Relaxed structures: Nb6Mo5Ti

In Nb6Mo5Ti, a fraction x of the Mo atoms was replaced by Ta. Every composition used one cell of 12 atoms with 5 of these sites, and the atoms and the lattice relaxed.

Nb6TaMo4Ti (Immm), relaxed in PBEsol (VASP):
{"group": "Immm", "cell": {"a": 4.54, "b": 6.407, "c": 13.664}, "sites": [["Mo", "4i", 0, 0, 0.166], ["Mo", "4j", 0, 0.5, 0.1644], ["Nb", "4g", 0, 0.2507, 0], ["Nb", "8l", 0, 0.2499, 0.329], ["Ta", "2b", 0, 0.5, 0.5], ["Ti", "2c", 0, 0, 0.5]]}

Nb6Ta3Mo2Ti (Immm), relaxed in PBEsol (VASP):
{"group": "Immm", "cell": {"a": 4.573, "b": 6.478, "c": 13.774}, "sites": [["Mo", "4i", 0, 0, 0.1676], ["Nb", "4g", 0, 0.2431, 0], ["Nb", "8l", 0, 0.2535, 0.3308], ["Ta", "2b", 0, 0.5, 0.5], ["Ta", "4j", 0, 0.5, 0.1622], ["Ti", "2c", 0, 0, 0.5]]}

Nb6Ta4MoTi (Imm2), relaxed in PBEsol (VASP):
{"group": "Imm2", "cell": {"a": 4.598, "b": 6.512, "c": 13.824}, "sites": [["Mo", "2a", 0, 0, 0.833], ["Nb", "4d", 0, 0.2457, 0.9966], ["Nb", "4d", 0, 0.2473, 0.6701], ["Nb", "4d", 0, 0.2572, 0.3332], ["Ta", "2a", 0, 0, 0.1673], ["Ta", "2b", 0, 0.5, 0.1616], ["Ta", "2b", 0, 0.5, 0.5032], ["Ta", "2b", 0, 0.5, 0.835], ["Ti", "2a", 0, 0, 0.5]]}

Nb6Ta5Ti (Immm), relaxed in PBEsol (VASP):
{"group": "Immm", "cell": {"a": 4.619, "b": 6.529, "c": 13.899}, "sites": [["Nb", "4g", 0, 0.249, 0], ["Nb", "8l", 0, 0.2505, 0.3327], ["Ta", "2b", 0, 0.5, 0.5], ["Ta", "4i", 0, 0, 0.1666], ["Ta", "4j", 0, 0.5, 0.1646], ["Ti", "2c", 0, 0, 0.5]]}
